Relaxed structures: Co7Cu3

The amount of Ag in Co7Cu3 was varied, by putting it in place of one Cu atom (site 2 of 2) in cells of 30 and 20 atoms. In each cell the atoms and the lattice relaxed.

Ag substituting for Cu (site 2 of 2) in Co7Cu3 (P-6m2), 11.1% Ag, spin-polarized, relaxed in PBEsol (VASP):
{"group": "P31m", "cell": {"a": 4.281, "c": 20.496}, "sites": [["Ag", "1a", 0, 0, 0.7955], ["Co", "1a", 0, 0, 0.4016], ["Co", "1a", 0, 0, 0.595], ["Co", "2b", "1/3", "2/3", 0.4016], ["Co", "2b", "1/3", "2/3", 0.5943], ["Co", "3c", 0, 0.6608, 0.9018], ["Co", "3c", 0, 0.6617, 0.6888], ["Co", "3c", 0, 0.6666, 0.3072], ["Co", "3c", 0, 0.667, 0.498], ["Co", "3c", 0, 0.6671, 0.1042], ["Cu", "1a", 0, 0, 0.0023], ["Cu", "1a", 0, 0, 0.2054], ["Cu", "2b", "1/3", "2/3", 0.0032], ["Cu", "2b", "1/3", "2/3", 0.2053], ["Cu", "2b", "1/3", "2/3", 0.7957]]}

Ag substituting for Cu (site 2 of 2) in Co7Cu3 (P-6m2), 16.7% Ag, spin-polarized, relaxed in PBEsol (VASP):
20
Lattice="2.4859 0 0 -1.243 2.1529 0 0 0 41.0071" pbc="T T T"
Co 0 1.435 1.845
Ag 1.243 0.718 4.193
Co 0 1.435 6.55
Co 1.243 0.718 8.47
Co 0 1.435 10.443
Co 1.243 0.718 12.413
Co 0 1.435 14.341
Cu 1.243 0.718 16.421
Co 0 1.435 18.489
Cu 1.243 0.718 20.558
Co 0 1.435 22.626
Cu 1.243 0.718 24.694
Co 0 1.435 26.774
Co 1.243 0.718 28.702
Co 0 1.435 30.673
Co 1.243 0.718 32.645
Co 0 1.435 34.573
Cu 1.243 0.718 36.654
Co 0 1.435 38.721
Cu 1.243 0.718 40.791
